Orthorhombic YB3O6 from first principles

This crystal was modelled from CeB3O6 (C2/c) by replacing Ce by Y.

How was it computed?
PBEsol: plane-wave DFT (GPAW), gave the structure
HSE06: hybrid DFT (VASP), at the PBEsol geometry
SevenNet-0: machine-learned potential, relaxed for itself

Computing times, on virtual CPUs of a shared Intel Xeon (Granite Rapids) server
Method | k-points | One run
PBEsol (GPAW) | 4×4×5 | 3.1 min on 8 CPUs
MS2 (VASP) | 4×4×5 | not given
HSE06 (VASP) | 2×2×3 | not given
SevenNet-0 | n/a | under 1 s on 1 CPU
One run is the wall time to compute the 20-atom cell from scratch, at fixed geometry with those k-points, plus any analysis of its bands, orbitals and charges, which differs between methods.

Where are the atoms?
Orthorhombic, Ibam (No. 72), with a = 6.012 Å, b = 8.321 Å, c = 7.749 Å
B 4b (0, 1/2, 1/4), 8j (0.378, 0.187, 0)
O 16k (0.345, 0.101, 0.153), 8j (0.433, 0.343, 0)
Y 4a (0, 0, 1/4)

Y has 8 O at 2.36 to 2.37 Å.

What is known of its stability?
At 0 K, PBEsol in our DFT code finds no imaginary vibration at the zone centre.

What does the calculation predict?
Property | Method and value
Band gap (eV) | PBEsol gives 5.06, HSE06 gives 7.08
Formation energy (eV/atom) | PBEsol gives −2.823, SevenNet-0 gives −2.801
Volume per atom (Å³) | PBEsol gives 9.69, SevenNet-0 gives 10.11
Bulk modulus (GPa) | SevenNet-0 gives 144
Shear modulus (GPa) | SevenNet-0 gives 57
Debye temperature from elasticity (K) | SevenNet-0 gives 617

In PBEsol the gap is indirect; the valence edge is mainly O p.